Ti3HfC2N2 (Cmmm)

Ti3HfC2N2 was derived from Ti3NbC2N2 (Cmmm; itself made from TiN by substitution) by replacing Nb by Hf.

Our DFT code relaxed the cell in r2SCAN, with our DFT code's soft PAW datasets, plane waves to 500 eV, Gaussian smearing of 0.1 eV. A copy was also relaxed with PBEsol (our DFT code).

Computing times, on virtual CPUs of a shared AMD EPYC server
Method | k-points | One run
r2SCAN (our DFT code) | 7×7×11 | 50 s on 1 CPU
PBEsol (our DFT code) | 7×7×11 | 37 s on 1 CPU
r2SCAN+SOC (our DFT code) | 7×7×11 | 1.8 min on 2 CPUs
r2SCAN-L (VASP) | 7×7×11 | not given
HSE06 (our DFT code) | 6×6×9 | 38 s on 4 CPUs
HISS (our DFT code) | 6×6×9 | 40 s on 4 CPUs
One run is the wall time to compute the 8-atom cell from scratch, at fixed geometry with those k-points, plus any analysis of its bands, orbitals and charges, which differs between methods.

The formation energy's elemental references include diamond-cubic C. The resistivity is only the part that phonons cause in a perfect, ordered crystal, by the Boltzmann equation with harmonic phonons and no thermal expansion. In tests, half of 74 compounds measured 1.1 to 2 times r2SCAN's value, or 1.2 to 2.1 times PBEsol's, in part from their defects. A quarter measured more, carbides often several times as much, and a few about a third less than was computed. Spin-orbit coupling is left out, and can matter with Hf: in tests with Ta, W, Re, Ir and Pt, leaving it out put the resistivity 4 to 36% low. The mean over directions is the inverse of the mean conductivity, and is near a polycrystal's value.

Property | Method and value
Formation energy (eV/atom) | r2SCAN gives −1.502, PBEsol gives −1.425
Volume per atom (Å³) | r2SCAN gives 10.41, PBEsol gives 10.19
Resistivity from phonons at 300 K (mean over directions), in μΩ cm | r2SCAN gives 20.4, PBEsol gives 18.2
Bulk modulus (GPa) | PBEsol gives 275

It has no band gap in r2SCAN, and the states at the Fermi level are mainly Ti d. It has none in HSE06 or HISS either.

At 0 K, r2SCAN finds no imaginary vibration in a supercell of 128 atoms.

The crystal is orthorhombic (Cmmm). Its primitive cell in POSCAR format:
Ti3HfC2N2
1.0
3.0959 -4.3376 0
3.0959 4.3376 0
0 0 3.0997
C N Ti Hf
2 2 3 1
Direct
0.2591 0.2591 0.5
0.7409 0.7409 0.5
0.2538 0.7462 0
0.7462 0.2538 0
0.5 0.5 0
0 0.5 0.5
0.5 0 0.5
0 0 0